Relaxed structures: Th3Al2

In Th3Al2, one Th atom in 18 (14-fold site) was replaced by Sr or Y. All runs used one cell of 30 atoms, in which the atoms and the lattice relaxed.

Sr substituting for Th (14-fold site) in Th3Al2 (P4/mbm), 1 in 18, relaxed in r2SCAN (doubtful: the cell's symmetry or starting geometry may have kept it from a lower structure):
{"group": "P4/m", "cell": {"a": 8.584, "c": 11.372}, "sites": [["Al", "4j", 0.1096, 0.614, 0], ["Al", "8l", 0.1148, 0.6105, 0.3339], ["Sr", "1c", 0.5, 0.5, 0], ["Th", "1a", 0, 0, 0], ["Th", "2g", 0, 0, 0.3405], ["Th", "2h", 0.5, 0.5, 0.3501], ["Th", "4k", 0.1786, 0.3165, 0.5], ["Th", "8l", 0.1766, 0.3151, 0.1705]]}

Sr substituting for Th (14-fold site) in Th3Al2 (P4/mbm), 1 in 18, relaxed in PBEsol (doubtful: the cell's symmetry or starting geometry may have kept it from a lower structure):
{"group": "P4/m", "cell": {"a": 8.547, "c": 10.954}, "sites": [["Al", "4j", 0.1118, 0.6124, 0], ["Al", "8l", 0.1162, 0.6093, 0.3348], ["Sr", "1c", 0.5, 0.5, 0], ["Th", "1a", 0, 0, 0], ["Th", "2g", 0, 0, 0.3385], ["Th", "2h", 0.5, 0.5, 0.3467], ["Th", "4k", 0.1781, 0.3148, 0.5], ["Th", "8l", 0.1755, 0.3133, 0.1707]]}

Y substituting for Th (14-fold site) in Th3Al2 (P4/mbm), 1 in 18, relaxed in r2SCAN (doubtful: the cells may differ in a second way, such as a distortion that only some of them made, so their differences needn't come from the stated change):
{"group": "P4/m", "cell": {"a": 8.035, "c": 13.032}, "sites": [["Al", "4j", 0.12, 0.6151, 0], ["Al", "8l", 0.1177, 0.6169, 0.3339], ["Th", "1a", 0, 0, 0], ["Th", "2g", 0, 0, 0.3072], ["Th", "2h", 0.5, 0.5, 0.3545], ["Th", "4k", 0.1692, 0.3156, 0.5], ["Th", "8l", 0.1781, 0.326, 0.1688], ["Y", "1c", 0.5, 0.5, 0]]}

Y substituting for Th (14-fold site) in Th3Al2 (P4/mbm), 1 in 18, relaxed in PBEsol (doubtful: the cells may differ in a second way, such as a distortion that only some of them made, so their differences needn't come from the stated change):
{"group": "P4/m", "cell": {"a": 7.934, "c": 12.809}, "sites": [["Al", "4j", 0.1216, 0.6159, 0], ["Al", "8l", 0.1191, 0.6173, 0.3339], ["Th", "1a", 0, 0, 0], ["Th", "2g", 0, 0, 0.3081], ["Th", "2h", 0.5, 0.5, 0.353], ["Th", "4k", 0.169, 0.3158, 0.5], ["Th", "8l", 0.1765, 0.3255, 0.1682], ["Y", "1c", 0.5, 0.5, 0]]}
